Crystal record: CoCu6Al (P4/mmm)

The starting structure is that of Cu3Al (Fm-3m), with 1/2 of the Al replaced by Co in one ordered arrangement.

How was it computed?
Structure relaxed by PBEsol in the program VASP. Also run on that structure: r2SCAN (VASP). Relaxed separately: the machine-learned potential PET-OMat-S.

Computing times, on virtual CPUs of a shared Intel Xeon server
Method | k-points | One run
PBEsol (VASP) | 6×6×6 | not given
r2SCAN (VASP) | 6×6×6 | not given
PET-OMat-S | n/a | under 1 s on 1 CPU
PBEsol+DMFT (w2dynamics) | 12×12×6 | 4 min on 16 CPUs
One run is the wall time to compute the 16-atom cell from scratch, at fixed geometry with those k-points, plus any analysis of its bands, orbitals and charges, which differs between methods. DMFT's k-points and times are for primitive cells, which can have fewer atoms, and one run covers its bands and all the iterations of its loop.

The density of states is a broadened average over interpolated bands, and can be 20% or more from the value at the Fermi level itself. Bulk CoCu6Al was computed with one antiparallel order, which can lower its symmetry. At its relaxed geometry under PBEsol, the parallel order ends about 20 meV per magnetic atom higher, and no other order was tried.

Where are the atoms?
The crystal is tetragonal, P4/mmm (No. 123), with a = 3.609 Å, c = 7.065 Å. Its sites are Al 1d (1/2, 1/2, 1/2); Co 1a (0, 0, 0); Cu 1b (0, 0, 1/2), 4i (0, 1/2, 0.244), 1c (1/2, 1/2, 0).

What does the calculation predict?
Property | PBEsol | PET-OMat-S | r2SCAN
Formation energy (eV/atom) | −0.031 | −0.025 | n/a
Volume per atom (Å³) | 11.50 | 11.93 | n/a
Bulk modulus (GPa) | n/a | 142 | n/a
Density of states within 0.4 eV of E_F (states/eV per atom) | 0.51 | n/a | 0.35

It has no band gap in PBEsol, and the states at the Fermi level are mainly Co d and Cu d. The force field EAM disagrees on the bulk modulus, giving 94 GPa. Dynamical mean-field theory (PBEsol+DMFT in w2dynamics; U = 7.3 eV and J = 0.88 eV on Co d) describes the paramagnet at 600 K. Such results depend on U and J. The paramagnet is a Fermi liquid. It has a mass enhancement of 2.1 and unscreened d moments of up to 0.8 μB.

What is known of its stability?
At 0 K, PET-OMat-S finds no imaginary vibration in a supercell of 64 atoms.